Relaxed structures: Y5Ga2Sn

One point defect at a time was put into Y5Ga2Sn: Ga vacancy; Sn-on-Ga antisite; Y vacancy (14-fold site). The perfect cell has 32 atoms. Its lattice was held, and the atoms relaxed.

A neutral Ga vacancy in Y5Ga2Sn (Fmmm), 32-atom cell, relaxed in r2SCAN:
{"group": "Amm2", "cell": {"a": 11.104, "b": 13.85, "c": 11.104}, "sites": [["Ga", "2a", 0, 0, 0.1229], ["Ga", "2a", 0, 0, 0.3785], ["Ga", "2b", 0.5, 0, 0.8912], ["Ga", "4c", 0.1359, 0, 0.7477], ["Ga", "4c", 0.3722, 0, 0.2523], ["Sn", "8f", 0.2499, 0.2494, 0.4997], ["Y", "4c", 0.2508, 0, 0.9997], ["Y", "4c", 0.2555, 0, 0.4994], ["Y", "4d", 0, 0.1411, 0.9116], ["Y", "4d", 0, 0.1414, 0.5846], ["Y", "4e", 0.5, 0.1468, 0.0904], ["Y", "4e", 0.5, 0.1516, 0.4023], ["Y", "8f", 0.1644, 0.1449, 0.2509], ["Y", "8f", 0.3423, 0.1395, 0.7518]]}

A neutral Ga vacancy in Y5Ga2Sn (Fmmm), 32-atom cell, relaxed in PBEsol (doubtful: it relaxed to a cell whose proportions differ from the given one's by over 8%):
{"group": "Amm2", "cell": {"a": 10.974, "b": 13.652, "c": 10.974}, "sites": [["Ga", "2a", 0, 0, 0.1252], ["Ga", "2a", 0, 0, 0.3765], ["Ga", "2b", 0.5, 0, 0.8904], ["Ga", "4c", 0.1327, 0, 0.7482], ["Ga", "4c", 0.3734, 0, 0.2518], ["Sn", "8f", 0.25, 0.2496, 0.4997], ["Y", "4c", 0.2504, 0, 0.0004], ["Y", "4c", 0.2564, 0, 0.4993], ["Y", "4d", 0, 0.1418, 0.5831], ["Y", "4d", 0, 0.1422, 0.9138], ["Y", "4e", 0.5, 0.148, 0.0908], ["Y", "4e", 0.5, 0.1542, 0.4011], ["Y", "8f", 0.1657, 0.1463, 0.251], ["Y", "8f", 0.3418, 0.1395, 0.7515]]}

A neutral Sn-on-Ga antisite in Y5Ga2Sn (Fmmm), 32-atom cell, relaxed in r2SCAN:
{"group": "Amm2", "cell": {"a": 11.104, "b": 13.85, "c": 11.104}, "sites": [["Ga", "2a", 0, 0, 0.1183], ["Ga", "2a", 0, 0, 0.3802], ["Ga", "2b", 0.5, 0, 0.8852], ["Ga", "4c", 0.1304, 0, 0.7513], ["Ga", "4c", 0.3703, 0, 0.249], ["Sn", "2b", 0.5, 0, 0.6173], ["Sn", "8f", 0.2499, 0.2487, 0.5008], ["Y", "4c", 0.2448, 0, 0.4976], ["Y", "4c", 0.2498, 0, 0], ["Y", "4d", 0, 0.1429, 0.5896], ["Y", "4d", 0, 0.144, 0.9134], ["Y", "4e", 0.5, 0.1437, 0.0869], ["Y", "4e", 0.5, 0.1461, 0.4055], ["Y", "8f", 0.1636, 0.1418, 0.2488], ["Y", "8f", 0.3321, 0.1447, 0.7536]]}

A neutral Sn-on-Ga antisite in Y5Ga2Sn (Fmmm), 32-atom cell, relaxed in PBEsol (doubtful: it relaxed to a cell whose proportions differ from the given one's by over 8%):
{"group": "Amm2", "cell": {"a": 10.974, "b": 13.652, "c": 10.974}, "sites": [["Ga", "2a", 0, 0, 0.1203], ["Ga", "2a", 0, 0, 0.3778], ["Ga", "2b", 0.5, 0, 0.8835], ["Ga", "4c", 0.1281, 0, 0.7515], ["Ga", "4c", 0.3722, 0, 0.2491], ["Sn", "2b", 0.5, 0, 0.6179], ["Sn", "8f", 0.25, 0.2485, 0.5009], ["Y", "4c", 0.2444, 0, 0.4973], ["Y", "4c", 0.2495, 0, 0.0005], ["Y", "4d", 0, 0.1441, 0.5887], ["Y", "4d", 0, 0.1454, 0.9143], ["Y", "4e", 0.5, 0.1453, 0.0865], ["Y", "4e", 0.5, 0.1475, 0.4059], ["Y", "8f", 0.1647, 0.143, 0.2487], ["Y", "8f", 0.3309, 0.1453, 0.7536]]}

A neutral Y vacancy (14-fold site) in Y5Ga2Sn (Fmmm), 32-atom cell, relaxed in r2SCAN:
{"group": "C2/m", "cell": {"a": 11.104, "b": 13.85, "c": 11.104, "beta": 90.0}, "sites": [["Ga", "4i", 0.1251, 0.5, 0.7518], ["Ga", "4i", 0.1294, 0, 0.2589], ["Ga", "4i", 0.2411, 0.5, 0.13], ["Ga", "4i", 0.2479, 0, 0.6246], ["Sn", "4g", 0, 0.2607, 0], ["Sn", "4h", 0, 0.2476, 0.5], ["Y", "2b", 0, 0.5, 0], ["Y", "2c", 0, 0, 0.5], ["Y", "2d", 0, 0.5, 0.5], ["Y", "8j", 0.0807, 0.1377, 0.7619], ["Y", "8j", 0.085, 0.3543, 0.25], ["Y", "8j", 0.2394, 0.1385, 0.0798], ["Y", "8j", 0.2495, 0.3549, 0.5864]]}

A neutral Y vacancy (14-fold site) in Y5Ga2Sn (Fmmm), 32-atom cell, relaxed in PBEsol (doubtful: it relaxed to a cell whose proportions differ from the given one's by over 8%):
{"group": "C2/m", "cell": {"a": 10.974, "b": 13.652, "c": 10.974, "beta": 90.0}, "sites": [["Ga", "4i", 0.1246, 0.5, 0.7521], ["Ga", "4i", 0.1295, 0, 0.2582], ["Ga", "4i", 0.2413, 0.5, 0.1302], ["Ga", "4i", 0.248, 0, 0.6244], ["Sn", "4g", 0, 0.2606, 0], ["Sn", "4h", 0, 0.2466, 0.5], ["Y", "2b", 0, 0.5, 0], ["Y", "2c", 0, 0, 0.5], ["Y", "2d", 0, 0.5, 0.5], ["Y", "8j", 0.0807, 0.1386, 0.7614], ["Y", "8j", 0.0842, 0.3531, 0.2509], ["Y", "8j", 0.24, 0.1395, 0.0796], ["Y", "8j", 0.2486, 0.3541, 0.5857]]}
